HfTi3P5 (Cm)

This crystal was derived from Ti4N5 (I4/m) by replacing N by P, then replacing 25% of the Ti by Hf in an ordered pattern.

We optimised the atoms and lattice with plane-wave r2SCAN in VASP, keeping the symmetry. For comparison we relaxed it with PBEsol (GPAW) and the machine-learned potential PET-MAD-S 1.6.

Computing times, on virtual CPUs of a shared AMD EPYC server
Method | k-points | One run
r2SCAN (VASP) | 8×8×8 | not given
PBEsol (GPAW) | 8×8×8 | 4 min on 8 CPUs
PET-MAD-S 1.6 | n/a | under 1 s on 1 CPU
One run is the wall time to compute the 9-atom cell from scratch, at fixed geometry with those k-points, plus any analysis of its bands, orbitals and charges, which differs between methods.

The formation energy's elemental references include orthorhombic P. Optical values are for the mean permittivity over polarisations, from direct transitions, broadened by 0.1 eV or more, and lack excitons, local fields and phonons. They have a k-mesh of their own (12×12×12), which can leave them a few per cent off. Free electrons have Gaussian fillings of 0.2 eV here, and an assumed damping of 0.1 eV. In tests on known metals, the reflectance of orange or red light was typically 5 points off, but up to 30 in coloured ones such as copper and gold. In tests on known crystals, the index and extinction at 193 nm were typically 0.1 off, and at times 0.6.

The crystal is monoclinic (Cm). Its primitive cell in fractional coordinates:
a, b, c = 6.139, 6.139, 6.12 Å; α, β, γ = 99.35°, 100.13°, 131.5°
P 0.9989 0.9921 0.991
P 0.2058 0.6043 0.8101
P 0.7858 0.4041 0.1899
P 0.4088 0.2019 0.6108
P 0.5985 0.7974 0.3958
Hf 0.0995 0.2987 0.3982
Ti 0.9001 0.6996 0.5997
Ti 0.7054 0.0999 0.8053
Ti 0.2972 0.902 0.1992

At 0 K, PET-MAD-S 1.6 finds no imaginary vibration in a supercell of 72 atoms. Its r2SCAN energy of mixing from Ti4P5 and Hf4P5 in the I4/m structure is +17 meV/atom.

Formation energy (eV/atom): r2SCAN gives −1.057, PBEsol gives −0.988, PET-MAD-S 1.6 gives −1.111
Volume per atom (Å³): r2SCAN gives 17.49, PBEsol gives 16.80, PET-MAD-S 1.6 gives 17.30
Reflectance at 589 nm (%): r2SCAN gives 48.5, PBEsol gives 49.5
Refractive index at 589 nm: r2SCAN gives 3.31, PBEsol gives 3.46
Extinction coefficient at 193 nm: r2SCAN gives 2.06, PBEsol gives 2.16

It has no band gap in r2SCAN, and the states at the Fermi level are mainly Ti d.